Relaxed structures: SrHfPt2

In SrHfPt2, a fraction x of the Hf atoms was replaced by Ti. Every composition used one cell of 12 atoms with 3 of these sites, and the atoms and the lattice relaxed.

SrHfPt2 (Cmmm), relaxed in r2SCAN (our DFT code):
{"group": "Cmmm", "cell": {"a": 4.787, "b": 4.789, "c": 7.472}, "sites": [["Hf", "2d", 0, 0, 0.5], ["Pt", "4l", 0, 0.5, 0.3064], ["Sr", "2a", 0, 0, 0]]}

SrHfPt2 (Cmmm), relaxed in PBEsol (our DFT code):
{"group": "Cmmm", "cell": {"a": 4.751, "b": 4.754, "c": 7.405}, "sites": [["Hf", "2d", 0, 0, 0.5], ["Pt", "4l", 0, 0.5, 0.3051], ["Sr", "2a", 0, 0, 0]]}

SrHfPt2 (Cmmm), relaxed in OFR2 (VASP):
{"group": "Cmmm", "cell": {"a": 4.752, "b": 4.754, "c": 7.425}, "sites": [["Hf", "2d", 0, 0, 0.5], ["Pt", "4l", 0, 0.5, 0.3063], ["Sr", "2a", 0, 0, 0]]}

SrHfPt2 (Cmmm), relaxed in HSE06 (our DFT code):
{"group": "Cmmm", "cell": {"a": 4.794, "b": 4.795, "c": 7.509}, "sites": [["Hf", "2d", 0, 0, 0.5], ["Pt", "4l", 0, 0.5, 0.3076], ["Sr", "2a", 0, 0, 0]]}

Sr3Hf2TiPt6 (Cmmm), relaxed in PBEsol (our DFT code):
{"group": "Cmmm", "cell": {"a": 4.697, "b": 14.084, "c": 7.391}, "sites": [["Hf", "4j", 0, 0.3329, 0.5], ["Pt", "4l", 0, 0.5, 0.3078], ["Pt", "8n", 0, 0.1606, 0.3065], ["Sr", "2a", 0, 0, 0], ["Sr", "4i", 0, 0.333, 0], ["Ti", "2d", 0, 0, 0.5]]}

Sr3Hf2TiPt6 (Cmmm), relaxed in OFR2 (VASP):
{"group": "Cmmm", "cell": {"a": 4.702, "b": 14.098, "c": 7.41}, "sites": [["Hf", "4j", 0, 0.3332, 0.5], ["Pt", "4l", 0, 0.5, 0.3087], ["Pt", "8n", 0, 0.1616, 0.3075], ["Sr", "2a", 0, 0, 0], ["Sr", "4i", 0, 0.3331, 0], ["Ti", "2d", 0, 0, 0.5]]}

Sr3Hf2TiPt6 (Cmmm), relaxed in HSE06 (our DFT code):
{"group": "Cmmm", "cell": {"a": 4.734, "b": 14.188, "c": 7.498}, "sites": [["Hf", "4j", 0, 0.333, 0.5], ["Pt", "4l", 0, 0.5, 0.3099], ["Pt", "8n", 0, 0.1602, 0.3092], ["Sr", "2a", 0, 0, 0], ["Sr", "4i", 0, 0.3333, 0], ["Ti", "2d", 0, 0, 0.5]]}

Sr3HfTi2Pt6 (Cmmm), relaxed in PBEsol (our DFT code):
{"group": "Cmmm", "cell": {"a": 4.632, "b": 13.896, "c": 7.389}, "sites": [["Hf", "2d", 0, 0, 0.5], ["Pt", "4l", 0, 0.5, 0.3066], ["Pt", "8n", 0, 0.1722, 0.3101], ["Sr", "2a", 0, 0, 0], ["Sr", "4i", 0, 0.3335, 0], ["Ti", "4j", 0, 0.3337, 0.5]]}

Sr3HfTi2Pt6 (Cmmm), relaxed in OFR2 (VASP):
{"group": "Cmmm", "cell": {"a": 4.643, "b": 13.929, "c": 7.403}, "sites": [["Hf", "2d", 0, 0, 0.5], ["Pt", "4l", 0, 0.5, 0.3077], ["Pt", "8n", 0, 0.1715, 0.3106], ["Sr", "2a", 0, 0, 0], ["Sr", "4i", 0, 0.3335, 0], ["Ti", "4j", 0, 0.3336, 0.5]]}

SrTiPt2 (Cmmm), relaxed in r2SCAN (our DFT code):
{"group": "Cmmm", "cell": {"a": 4.599, "b": 4.601, "c": 7.457}, "sites": [["Pt", "4l", 0, 0.5, 0.3122], ["Sr", "2a", 0, 0, 0], ["Ti", "2d", 0, 0, 0.5]]}

SrTiPt2 (Cmmm), relaxed in PBEsol (our DFT code):
{"group": "Cmmm", "cell": {"a": 4.555, "b": 4.557, "c": 7.406}, "sites": [["Pt", "4l", 0, 0.5, 0.3113], ["Sr", "2a", 0, 0, 0], ["Ti", "2d", 0, 0, 0.5]]}

SrTiPt2 (Cmmm), relaxed in OFR2 (VASP):
{"group": "Cmmm", "cell": {"a": 4.574, "b": 4.576, "c": 7.412}, "sites": [["Pt", "4l", 0, 0.5, 0.3116], ["Sr", "2a", 0, 0, 0], ["Ti", "2d", 0, 0, 0.5]]}
